Y6Co3Pd2AuC3 (C2/m)

This crystal was derived from Y2CoPdC (P4/mmm) by replacing 33.3% of the Pd by Au in an ordered pattern.

Method
We optimised the atoms and lattice with plane-wave r2SCAN in VASP, keeping the symmetry. For comparison we relaxed it with PBEsol (VASP) and the machine-learned potential PET-OMat-S.

Computing times, on virtual CPUs of a shared Intel Xeon server
Method | k-points | One run
r2SCAN (VASP) | 6×6×4 | not given
r2SCAN (GPAW) | 6×6×4 | 12 min on 8 CPUs
PBEsol (VASP) | 6×6×4 | not given
OFR2 (VASP) | 6×6×4 | not given
PET-OMat-S | n/a | under 1 s on 1 CPU
One run is the wall time to compute the 15-atom cell from scratch, at fixed geometry with those k-points, plus any analysis of its bands, orbitals and charges, which differs between methods.

The properties listed below are for a state with no moment on Co. The formation energy's elemental references include diamond-cubic C. The density of states is a broadened average over interpolated bands, and can be 20% or more from the value at the Fermi level itself.

Structure
{"space_group": "C2/m (No. 12)", "abc_angstrom": [10.064, 7.029, 7.901], "angles": [90, 107.56, 90], "sites": [["C", "2a", 0, 0, 0], ["C", "4i", 0.3331, 0, 0.3336], ["Co", "4i", 0.166, 0, 0.168], ["Co", "2d", 0, 0.5, 0.5], ["Y", "8j", 0.4151, 0.2482, 0.163], ["Y", "4f", 0.25, 0.25, 0.5], ["Au", "2c", 0, 0, 0.5], ["Pd", "4i", 0.664, 0, 0.1677]]}

Stability
At 0 K, PET-OMat-S finds no imaginary vibration in a supercell of 60 atoms.

Properties
Formation energy (eV/atom): r2SCAN gives −0.623, PBEsol gives −0.589, PET-OMat-S gives −0.603
Volume per atom (Å³): r2SCAN gives 17.76, PBEsol gives 17.28, PET-OMat-S gives 17.95
Bulk modulus (GPa): PET-OMat-S gives 112
Density of states within 0.4 eV of E_F (states/eV per atom): r2SCAN gives 0.46, PBEsol gives 0.49

It has no band gap in r2SCAN, and the states at the Fermi level are mainly Co d and Y d.